Relaxed structures: MnNiAl2

In MnNiAl2, every Ni atom was replaced by Co or Ir. Each began in the structure of MnNiAl2, and the atoms and the lattice relaxed within its symmetry.

MnIrAl2 (P4/mmm), held on the lattice of MnNiAl2, spin-polarized, relaxed in PBEsol:
{"group": "P4/mmm", "cell": {"a": 4.053, "c": 2.886}, "sites": [["Al", "2e", 0, 0.5, 0.5], ["Ir", "1c", 0.5, 0.5, 0], ["Mn", "1a", 0, 0, 0]]}
